Relaxed structures: MoSi7C8

The amount of N in MoSi7C8 was varied, by putting it in place of one C atom (site 5 of 8) in cells of 48 and 16 atoms. In each cell the atoms and the lattice relaxed.

MoSi7C8 (R3m), relaxed in r2SCAN:
{"group": "R3m", "cell": {"a": 3.087, "c": 61.927}, "sites": [["C", "3a", 0, 0, 0.0348], ["C", "3a", 0, 0, 0.1567], ["C", "3a", 0, 0, 0.2785], ["C", "3a", 0, 0, 0.4493], ["C", "3a", 0, 0, 0.5306], ["C", "3a", 0, 0, 0.6523], ["C", "3a", 0, 0, 0.7421], ["C", "3a", 0, 0, 0.9046], ["Mo", "3a", 0, 0, 0.0006], ["Si", "3a", 0, 0, 0.126], ["Si", "3a", 0, 0, 0.2479], ["Si", "3a", 0, 0, 0.4187], ["Si", "3a", 0, 0, 0.5], ["Si", "3a", 0, 0, 0.6218], ["Si", "3a", 0, 0, 0.7113], ["Si", "3a", 0, 0, 0.8739]]}

MoSi7C8 (R3m), relaxed in PBEsol:
{"group": "R3m", "cell": {"a": 3.084, "c": 61.88}, "sites": [["C", "3a", 0, 0, 0.0346], ["C", "3a", 0, 0, 0.1567], ["C", "3a", 0, 0, 0.2786], ["C", "3a", 0, 0, 0.4492], ["C", "3a", 0, 0, 0.5306], ["C", "3a", 0, 0, 0.6525], ["C", "3a", 0, 0, 0.742], ["C", "3a", 0, 0, 0.9046], ["Mo", "3a", 0, 0, 0.0007], ["Si", "3a", 0, 0, 0.126], ["Si", "3a", 0, 0, 0.2479], ["Si", "3a", 0, 0, 0.4186], ["Si", "3a", 0, 0, 0.5], ["Si", "3a", 0, 0, 0.6219], ["Si", "3a", 0, 0, 0.7112], ["Si", "3a", 0, 0, 0.874]]}

N substituting for C (site 5 of 8) in MoSi7C8 (R3m), 4.17% N, relaxed in r2SCAN:
48
Lattice="-4.6182 2.6663 0.0004 4.6182 2.6663 -0.0007 -1.5369 -0.8874 -20.6585" pbc="T T T"
C -1.534 0.994 -19.74
C -2.984 3.507 -19.74
C -0.082 3.508 -19.742
Si -1.54 0.899 -17.875
Si -3.071 3.55 -17.875
Si -0.009 3.55 -17.876
C 0 0 -17.243
C -1.54 2.666 -17.22
C 1.539 2.666 -17.243
Si 0 0 -15.371
Si -1.539 2.666 -15.356
Si 1.539 2.666 -15.371
C -3.082 1.776 -14.72
C 0.004 1.776 -14.721
C 3.079 1.782 -14.721
Si -3.082 1.776 -12.858
Si 0.004 1.776 -12.858
Si 3.079 1.782 -12.859
C -1.539 0.902 -12.206
C -3.067 3.549 -12.206
C -0.01 3.549 -12.206
Si -1.539 0.875 -10.358
Si 1.528 0.897 -10.358
Si 0.013 3.563 -10.357
C 0.001 0.001 -9.709
N -1.539 2.667 -9.721
C 1.541 2.667 -9.71
Si 0.001 0.001 -7.803
Si -1.538 2.667 -7.778
Si 1.541 2.667 -7.803
C -1.538 0.895 -7.223
C -3.072 3.553 -7.223
C -0.004 3.553 -7.225
Si -1.538 0.893 -5.275
Si -3.075 3.554 -5.275
Si -0.001 3.554 -5.277
C -3.08 1.777 -4.703
C 0.003 1.779 -4.703
C 3.082 1.779 -4.704
Si -3.08 1.777 -2.748
Si 0.002 1.78 -2.748
Si -1.536 4.445 -2.748
C 0.002 0.004 -2.185
C -1.541 2.665 -2.188
C 1.544 2.665 -2.186
Mo 0.002 0.086 -0.04
Mo -1.61 2.626 -0.041
Mo 1.615 2.625 -0.04

N substituting for C (site 5 of 8) in MoSi7C8 (R3m), 4.17% N, relaxed in PBEsol:
48
Lattice="-4.6144 2.6641 0.0003 4.6144 2.6641 -0.0006 -1.5363 -0.887 -20.6309" pbc="T T T"
C -1.535 0.97 -19.731
C -3.004 3.514 -19.731
C -0.065 3.514 -19.732
Si -1.538 0.895 -17.856
Si -3.07 3.548 -17.856
Si -0.006 3.549 -17.857
C 0 0 -17.227
C -1.538 2.664 -17.21
C 1.538 2.664 -17.228
Si 0 0 -15.351
Si 1.538 2.664 -15.352
Si -1.538 2.664 -15.338
C -3.079 1.774 -14.706
C 0.004 1.774 -14.706
C 3.077 1.78 -14.707
Si -3.08 1.774 -12.841
Si 0.004 1.774 -12.841
Si 3.077 1.781 -12.841
C -1.538 0.901 -12.191
C -3.065 3.546 -12.191
C -0.011 3.546 -12.191
Si -1.537 0.875 -10.342
Si 1.527 0.895 -10.343
Si 0.013 3.559 -10.342
C 0.001 0.001 -9.691
N -1.537 2.664 -9.702
C 1.539 2.664 -9.691
Si 0.001 0.001 -7.789
Si -1.537 2.665 -7.769
Si 1.539 2.665 -7.789
C -1.537 0.894 -7.205
C -3.07 3.55 -7.205
C -0.004 3.55 -7.206
Si -1.537 0.892 -5.266
Si -3.072 3.551 -5.266
Si -0.002 3.551 -5.268
C -3.078 1.775 -4.686
C 0.003 1.777 -4.687
C 3.078 1.778 -4.687
Si -3.078 1.775 -2.743
Si 0.003 1.778 -2.743
Si -1.535 4.441 -2.743
C 0.002 0.004 -2.165
C -1.539 2.664 -2.168
C 1.542 2.664 -2.166
Mo 0.001 0.062 -0.048
Mo -1.59 2.634 -0.05
Mo 1.592 2.634 -0.048

N substituting for C (site 5 of 8) in MoSi7C8 (R3m), 12.5% N, relaxed in r2SCAN:
16
Lattice="1.5391 2.6659 0 -1.5391 2.6659 0 0 -1.7772 20.578" pbc="T T T"
C 0 1.777 0.926
Si 0 1.777 2.788
C 0 3.554 3.434
Si 0 3.554 5.298
C 0 0 5.948
Si 0 0 7.803
C 0 1.777 8.453
Si 0 1.777 10.264
N 0 3.554 10.91
Si 0 3.554 12.806
C 0 1.777 13.315
Si 0 1.777 15.302
C 0 0 15.846
Si 0 0 17.832
C 0 3.554 18.368
Mo 0 3.554 20.536

N substituting for C (site 5 of 8) in MoSi7C8 (R3m), 12.5% N, relaxed in PBEsol:
16
Lattice="1.5381 2.6641 0 -1.5381 2.6641 0 0 -1.7761 20.5336" pbc="T T T"
C 0 1.776 0.906
Si 0 1.776 2.774
C 0 3.552 3.417
Si 0 3.552 5.284
C 0 0 5.932
Si 0 0 7.789
C 0 1.776 8.438
Si 0 1.776 10.252
N 0 3.552 10.893
Si 0 3.552 12.784
C 0 1.776 13.295
Si 0 1.776 15.269
C 0 0 15.821
Si 0 0 17.791
C 0 3.552 18.342
Mo 0 3.552 20.478
